Relaxed structures: MnGa2S2Se2

In MnGa2S2Se2, one Ga atom in 10 (site 1 of 2) was replaced by Si, Zn or Pb. All runs used one cell of 35 atoms, in which the atoms and the lattice relaxed.

MnGa2S2Se2 (C2), spin-polarized, relaxed in r2SCAN:
{"group": "C2", "cell": {"a": 7.83, "b": 10.537, "c": 5.526, "beta": 133.8}, "sites": [["Ga", "2a", 0, 0.5061, 0], ["Ga", "2b", 0, 0.2615, 0.5], ["Mn", "2a", 0, 0.9984, 0], ["S", "4c", 0.2311, 0.3777, 0.9874], ["Se", "4c", 0.232, 0.642, 0.4866]]}

MnGa2S2Se2 (C2), spin-polarized, relaxed in PBEsol:
{"group": "C2", "cell": {"a": 7.687, "b": 10.501, "c": 5.417, "beta": 133.84}, "sites": [["Ga", "2a", 0, 0.5064, 0], ["Ga", "2b", 0, 0.2612, 0.5], ["Mn", "2a", 0, 0.9977, 0], ["S", "4c", 0.2409, 0.3768, 0.0002], ["Se", "4c", 0.2292, 0.6433, 0.4954]]}

Si substituting for Ga (site 1 of 2) in MnGa2S2Se2 (C2), 1 in 10, spin-polarized, relaxed in r2SCAN:
{"group": "C2", "cell": {"a": 17.591, "b": 10.503, "c": 12.275, "beta": 133.87}, "sites": [["Ga", "2a", 0, 0.6383, 0], ["Ga", "4c", 0.0992, 0.3936, 0.8992], ["Ga", "4c", 0.1038, 0.1387, 0.4044], ["Ga", "4c", 0.1996, 0.8943, 0.2985], ["Ga", "4c", 0.2, 0.6386, 0.8021], ["Mn", "2b", 0, 0.4016, 0.5], ["Mn", "4c", 0.1, 0.9013, 0.8991], ["Mn", "4c", 0.1982, 0.4016, 0.2991], ["S", "4c", 0.0399, 0.0158, 0.6786], ["S", "4c", 0.0553, 0.5235, 0.7112], ["S", "4c", 0.1435, 0.5219, 0.0875], ["S", "4c", 0.1563, 0.0235, 0.1111], ["S", "4c", 0.246, 0.0227, 0.4884], ["Se", "4c", 0.0443, 0.2559, 0.1894], ["Se", "4c", 0.0561, 0.7588, 0.2118], ["Se", "4c", 0.1444, 0.764, 0.5905], ["Se", "4c", 0.1565, 0.2577, 0.6139], ["Se", "4c", 0.2434, 0.2582, 0.9862], ["Si", "2b", 0, 0.8925, 0.5]]}

Si substituting for Ga (site 1 of 2) in MnGa2S2Se2 (C2), 1 in 10, spin-polarized, relaxed in PBEsol:
{"group": "C2", "cell": {"a": 17.221, "b": 10.447, "c": 12.038, "beta": 133.91}, "sites": [["Ga", "2a", 0, 0.6387, 0], ["Ga", "4c", 0.0985, 0.3921, 0.8994], ["Ga", "4c", 0.1053, 0.1394, 0.407], ["Ga", "4c", 0.1972, 0.6378, 0.8017], ["Ga", "4c", 0.1996, 0.8948, 0.2977], ["Mn", "2b", 0, 0.4014, 0.5], ["Mn", "4c", 0.101, 0.9022, 0.9002], ["Mn", "4c", 0.1989, 0.4017, 0.3004], ["S", "4c", 0.0444, 0.0167, 0.6828], ["S", "4c", 0.0481, 0.5232, 0.7043], ["S", "4c", 0.1483, 0.5218, 0.0941], ["S", "4c", 0.1533, 0.0266, 0.1062], ["S", "4c", 0.2481, 0.5241, 0.505], ["Se", "4c", 0.0465, 0.2526, 0.1863], ["Se", "4c", 0.054, 0.7591, 0.2147], ["Se", "4c", 0.1407, 0.7637, 0.5837], ["Se", "4c", 0.1556, 0.2566, 0.6194], ["Se", "4c", 0.2445, 0.2567, 0.9812], ["Si", "2b", 0, 0.8945, 0.5]]}

Zn substituting for Ga (site 1 of 2) in MnGa2S2Se2 (C2), 1 in 10, spin-polarized, relaxed in r2SCAN:
{"group": "C2", "cell": {"a": 17.528, "b": 10.573, "c": 12.275, "beta": 133.98}, "sites": [["Ga", "2a", 0, 0.6383, 0], ["Ga", "4c", 0.0972, 0.1379, 0.3955], ["Ga", "4c", 0.1002, 0.3952, 0.8996], ["Ga", "4c", 0.2005, 0.8926, 0.301], ["Ga", "4c", 0.202, 0.6387, 0.7989], ["Mn", "2b", 0, 0.4016, 0.5], ["Mn", "4c", 0.0992, 0.9017, 0.8982], ["Mn", "4c", 0.2028, 0.4006, 0.3015], ["S", "4c", 0.0456, 0.0234, 0.6933], ["S", "4c", 0.0572, 0.5231, 0.7126], ["S", "4c", 0.1449, 0.5224, 0.089], ["S", "4c", 0.154, 0.0195, 0.1107], ["S", "4c", 0.2433, 0.021, 0.488], ["Se", "4c", 0.0449, 0.2616, 0.1876], ["Se", "4c", 0.056, 0.7569, 0.2125], ["Se", "4c", 0.1456, 0.7575, 0.5887], ["Se", "4c", 0.1553, 0.2569, 0.6101], ["Se", "4c", 0.2443, 0.2585, 0.9897], ["Zn", "2b", 0, 0.8976, 0.5]]}

Zn substituting for Ga (site 1 of 2) in MnGa2S2Se2 (C2), 1 in 10, spin-polarized, relaxed in PBEsol:
{"group": "C2", "cell": {"a": 17.097, "b": 10.572, "c": 12.009, "beta": 133.93}, "sites": [["Ga", "2a", 0, 0.6392, 0], ["Ga", "4c", 0.0974, 0.1381, 0.3962], ["Ga", "4c", 0.1, 0.3948, 0.8998], ["Ga", "4c", 0.2004, 0.893, 0.3012], ["Ga", "4c", 0.2017, 0.6395, 0.7986], ["Mn", "2b", 0, 0.4025, 0.5], ["Mn", "4c", 0.0998, 0.9022, 0.8987], ["Mn", "4c", 0.2035, 0.4, 0.3018], ["S", "4c", 0.0505, 0.0244, 0.6983], ["S", "4c", 0.0521, 0.5241, 0.707], ["S", "4c", 0.1491, 0.021, 0.1051], ["S", "4c", 0.1497, 0.5231, 0.0952], ["S", "4c", 0.2485, 0.0219, 0.4948], ["Se", "4c", 0.0466, 0.2596, 0.1837], ["Se", "4c", 0.0544, 0.7559, 0.2168], ["Se", "4c", 0.1453, 0.7561, 0.5829], ["Se", "4c", 0.1542, 0.2559, 0.6148], ["Se", "4c", 0.2453, 0.2568, 0.9849], ["Zn", "2b", 0, 0.898, 0.5]]}

Pb substituting for Ga (site 1 of 2) in MnGa2S2Se2 (C2), 1 in 10, spin-polarized, relaxed in r2SCAN:
{"group": "C2", "cell": {"a": 17.837, "b": 10.613, "c": 12.455, "beta": 134.09}, "sites": [["Ga", "2a", 0, 0.6373, 0], ["Ga", "4c", 0.0963, 0.1447, 0.3865], ["Ga", "4c", 0.1027, 0.3989, 0.9027], ["Ga", "4c", 0.1992, 0.8891, 0.3016], ["Ga", "4c", 0.2102, 0.6326, 0.8062], ["Mn", "2b", 0, 0.4017, 0.5], ["Mn", "4c", 0.0969, 0.8959, 0.9006], ["Mn", "4c", 0.1991, 0.4064, 0.297], ["Pb", "2b", 0, 0.8936, 0.5], ["S", "4c", 0.0532, 0.0402, 0.7193], ["S", "4c", 0.0649, 0.5217, 0.7171], ["S", "4c", 0.1445, 0.5271, 0.0873], ["S", "4c", 0.1504, 0.0123, 0.1097], ["S", "4c", 0.2362, 0.0184, 0.4818], ["Se", "4c", 0.0419, 0.2705, 0.1823], ["Se", "4c", 0.0575, 0.7518, 0.2133], ["Se", "4c", 0.1532, 0.2587, 0.6009], ["Se", "4c", 0.1641, 0.7404, 0.598], ["Se", "4c", 0.2454, 0.2615, 0.9967]]}

Pb substituting for Ga (site 1 of 2) in MnGa2S2Se2 (C2), 1 in 10, spin-polarized, relaxed in PBEsol:
{"group": "C2", "cell": {"a": 17.482, "b": 10.551, "c": 12.216, "beta": 134.06}, "sites": [["Ga", "2a", 0, 0.6372, 0], ["Ga", "4c", 0.0963, 0.1445, 0.387], ["Ga", "4c", 0.1028, 0.3986, 0.9025], ["Ga", "4c", 0.1993, 0.8885, 0.3016], ["Ga", "4c", 0.2101, 0.6336, 0.8061], ["Mn", "2b", 0, 0.4026, 0.5], ["Mn", "4c", 0.0967, 0.8972, 0.9006], ["Mn", "4c", 0.1996, 0.4057, 0.2975], ["Pb", "2b", 0, 0.8937, 0.5], ["S", "4c", 0.0582, 0.0405, 0.7259], ["S", "4c", 0.0603, 0.5236, 0.7116], ["S", "4c", 0.1461, 0.0138, 0.1048], ["S", "4c", 0.149, 0.5274, 0.0931], ["S", "4c", 0.2408, 0.0193, 0.4876], ["Se", "4c", 0.0429, 0.2688, 0.1787], ["Se", "4c", 0.0561, 0.751, 0.217], ["Se", "4c", 0.1519, 0.257, 0.6053], ["Se", "4c", 0.1654, 0.74, 0.5939], ["Se", "4c", 0.2467, 0.2602, 0.9922]]}
